Relaxed structures: SrRh2Bi2

Films of SrRh2Bi2 with (010) faces were cut to different thicknesses. Each has the bulk's composition, and bare surfaces. Indices refer to the conventional cell of the ordered crystal (P21/m). The in-plane lattice was held at the bulk's, and all atoms relaxed.

SrRh2Bi2 (P21/m), relaxed in PBEsol (GPAW):
{"group": "P2_1/m", "cell": {"a": 4.826, "b": 4.74, "c": 10.392, "beta": 92.34}, "sites": [["Bi", "2e", 0.2475, 0.25, 0.4987], ["Bi", "2e", 0.294, 0.75, 0.8831], ["Rh", "2e", 0.187, 0.25, 0.9953], ["Rh", "2e", 0.2644, 0.75, 0.6264], ["Sr", "2e", 0.2367, 0.75, 0.2437]]}

The (010) surface of SrRh2Bi2 (P21/m), 4.7 Å film, relaxed in r2SCAN (VASP):
10
Lattice="10.4305 0.0263 0 -0.187 4.8563 0 0 0 15.3647" pbc="T T F"
Bi 4.629 1.243 6.031
Bi 1.305 3.657 6.292
Sr 7.792 3.659 6.636
Rh 0.186 1.213 7.002
Rh 4.109 3.659 7.172
Rh 6.135 1.224 8.192
Rh 10.057 3.67 8.362
Sr 2.451 1.223 8.729
Bi 8.938 1.226 9.073
Bi 5.614 3.64 9.333

The (010) surface of SrRh2Bi2 (P21/m), 4.7 Å film, relaxed in PBEsol (GPAW):
10
Lattice="10.393 0.0013 0 -0.1979 4.8224 0 0 0 15.3647" pbc="T T F"
Bi 4.539 1.218 6.04
Bi 1.318 3.635 6.317
Sr 7.757 3.607 6.624
Rh 0.201 1.204 7.008
Rh 4.09 3.616 7.207
Rh 6.105 1.207 8.158
Rh 9.994 3.62 8.356
Sr 2.439 1.216 8.741
Bi 8.877 1.188 9.048
Bi 5.656 3.606 9.325

The (010) surface of SrRh2Bi2 (P21/m), 7.1 Å film, relaxed in r2SCAN (VASP):
15
Lattice="10.4305 0.0263 0 -0.187 4.8563 0 0 0 17.7295" pbc="T T F"
Bi 5.097 1.227 6.23
Bi 1.067 3.561 6.334
Rh 3.783 3.615 6.596
Sr 7.79 3.66 6.61
Rh 0.159 1.093 6.906
Sr 2.514 1.168 8.865
Bi 8.94 1.219 8.865
Rh 6.299 1.269 8.865
Rh 10.256 3.644 8.865
Bi 5.079 3.655 8.865
Rh 0.159 1.093 10.823
Rh 3.783 3.615 11.133
Sr 7.79 3.66 11.119
Bi 1.067 3.561 11.395
Bi 5.097 1.227 11.499

The (010) surface of SrRh2Bi2 (P21/m), 7.1 Å film, relaxed in PBEsol (GPAW):
15
Lattice="10.393 0.0013 0 -0.1979 4.8224 0 0 0 17.7295" pbc="T T F"
Bi 5.068 1.215 6.268
Bi 1.068 3.523 6.352
Rh 3.755 3.582 6.597
Sr 7.76 3.616 6.646
Rh 0.161 1.069 6.919
Sr 2.496 1.154 8.865
Bi 8.9 1.19 8.865
Rh 6.277 1.261 8.865
Bi 5.04 3.627 8.865
Rh 10.206 3.597 8.865
Rh 0.161 1.069 10.81
Rh 3.755 3.582 11.132
Sr 7.76 3.616 11.084
Bi 1.068 3.523 11.378
Bi 5.068 1.215 11.462

The (010) surface of SrRh2Bi2 (P21/m), 9.5 Å film, relaxed in r2SCAN (VASP):
20
Lattice="10.4305 0.0263 0 -0.187 4.8563 0 0 0 20.0942" pbc="T T F"
Bi 5.137 1.336 6.217
Bi 1.08 3.85 6.213
Rh 3.801 3.739 6.521
Sr 7.801 3.795 6.723
Rh 0.159 1.412 6.929
Sr 2.545 1.232 8.713
Rh 10.266 3.889 8.651
Rh 6.393 1.31 8.759
Bi 5.061 3.694 8.844
Bi 9.105 1.392 9.068
Bi 1.139 3.491 11.026
Bi 5.182 1.189 11.25
Rh 3.85 3.573 11.336
Rh -0.023 0.993 11.444
Sr 7.699 3.65 11.381
Rh 10.085 3.471 13.165
Sr 2.442 1.087 13.371
Rh 6.443 1.143 13.574
Bi 9.163 1.033 13.882
Bi 5.106 3.547 13.878

The (010) surface of SrRh2Bi2 (P21/m), 9.5 Å film, relaxed in PBEsol (GPAW):
20
Lattice="10.393 0.0013 0 -0.1979 4.8224 0 0 0 20.0942" pbc="T T F"
Bi 1.063 3.881 6.221
Bi 5.08 1.313 6.281
Rh 3.742 3.697 6.572
Sr 7.776 3.773 6.782
Rh 0.156 1.459 6.946
Sr 2.513 1.214 8.742
Rh 10.223 3.896 8.657
Rh 6.395 1.292 8.752
Bi 5.034 3.654 8.872
Bi 9.082 1.408 9.092
Bi 1.113 3.416 11.002
Bi 5.161 1.169 11.222
Rh 3.8 3.532 11.342
Rh -0.028 0.927 11.437
Sr 7.682 3.609 11.352
Rh 10.039 3.365 13.148
Sr 2.42 1.051 13.312
Rh 6.453 1.127 13.522
Bi 5.115 3.511 13.813
Bi 9.132 0.942 13.874
